Relaxed structures: MgCd2ZnO4

In MgCd2ZnO4, every Mg atom was replaced by Ca or Cu. Each began in the structure of MgCd2ZnO4, and the atoms and the lattice relaxed within its symmetry.

CaCd2ZnO4 (P3m1), relaxed in PBE (Quantum ESPRESSO):
{"group": "P3m1", "cell": {"a": 3.595, "c": 11.462}, "sites": [["Ca", "1a", 0, 0, 0.2537], ["Cd", "1c", "2/3", "1/3", 0.5114], ["Cd", "1c", "2/3", "1/3", 0.986], ["O", "1a", 0, 0, 0.0557], ["O", "1a", 0, 0, 0.5763], ["O", "1c", "2/3", "1/3", 0.3175], ["O", "1c", "2/3", "1/3", 0.7906], ["Zn", "1a", 0, 0, 0.7482]]}

CuCd2ZnO4 (P3m1), spin-polarized, relaxed in PBE (Quantum ESPRESSO):
{"group": "P3m1", "cell": {"a": 3.428, "c": 11.315}, "sites": [["Cd", "1c", "2/3", "1/3", 0.4931], ["Cd", "1c", "2/3", "1/3", 0.9975], ["Cu", "1a", 0, 0, 0.252], ["O", "1a", 0, 0, 0.078], ["O", "1a", 0, 0, 0.5748], ["O", "1c", "2/3", "1/3", 0.2948], ["O", "1c", "2/3", "1/3", 0.8003], ["Zn", "1a", 0, 0, 0.7489]]}
